Hexagonal NpP from first principles

NpP was built from NpP (Fm-3m) by relaxing it anew from the NiAs type structure.

Method
Our DFT code relaxed the cell in PBEsol, with our DFT code's soft PAW datasets, plane waves to 420 eV, Gaussian smearing of 0.1 eV. That geometry also served for PBEsol+SOC (VASP).

Computing times, on virtual CPUs of a shared AMD EPYC server
Method | k-points | One run
PBEsol (our DFT code) | 10×10×6 | 36 s on 1 CPU
PBEsol+SOC (VASP) | 10×10×6 | not given
r2SCAN (our DFT code) | 10×10×6 | 58 s on 1 CPU
r2SCAN-L (VASP) | 10×10×6 | not given
HSE06 (our DFT code) | 8×8×5 | 74 s on 8 CPUs
One run is the wall time to compute the 4-atom cell from scratch, at fixed geometry with those k-points, plus any analysis of its bands, orbitals and charges, which differs between methods.

The formation energy's elemental references include orthorhombic P. In compounds of U, Np and Pu the orbital moment opposes the spin and is usually the larger, so a spin moment doesn't compare with a measured moment. Several 5f metals to which DFT gives moments, such as δ-Pu and UAl2, really have no magnetic order. Spin-orbit coupling is strong in a 5f shell, and a method leaves it out unless its name or settings say otherwise. PBEsol: Without a Hubbard U, the 5f levels lie too near the Fermi level, and PBEsol's volumes for magnetic 5f compounds are typically 4 to 5% below the measured ones. PBEsol+SOC: Without a Hubbard U, the 5f levels lie too near the Fermi level. Bulk NpP (NiAs type) was computed with parallel spins. At its relaxed geometry under PBEsol, the lower of two antiparallel starts ends about 135 meV per magnetic atom higher, and no other order was tried.

Properties
Property | PBEsol | PBEsol+SOC
Formation energy (eV/atom) | −0.502 | n/a
Spin moment per atom (μB) | 1.84 | 1.62
Volume per atom (Å³) | 21.24 | n/a
Bulk modulus (GPa) | 87 | n/a

It has no band gap in PBEsol, and the states at the Fermi level are mainly Np f. r2SCAN in our DFT code disagrees on the formation energy, giving −1.344 eV/atom. r2SCAN-L in the program VASP disagrees on the formation energy, giving −1.283 eV/atom. The machine-learned potential SevenNet-0 has no result, as it relaxes the crystal to another structure.

Stability
At 0 K, PBEsol finds no imaginary vibration at the zone centre. In PBEsol another structure, of space group Fm-3m, lies 175 meV/atom lower.

Structure
The crystal is hexagonal (P63/mmc). Its primitive cell in JSON:
{"lattice_angstrom": [[4.0316, 0.0, 0.0], [-2.0158, 3.4915, 0.0], [0.0, 0.0, 6.0355]], "species": ["Np", "Np", "P", "P"], "fractional": [[0.0, 0.0, 0.0], [0.0, 0.0, 0.5], [0.3333, 0.6667, 0.25], [0.6667, 0.3333, 0.75]]}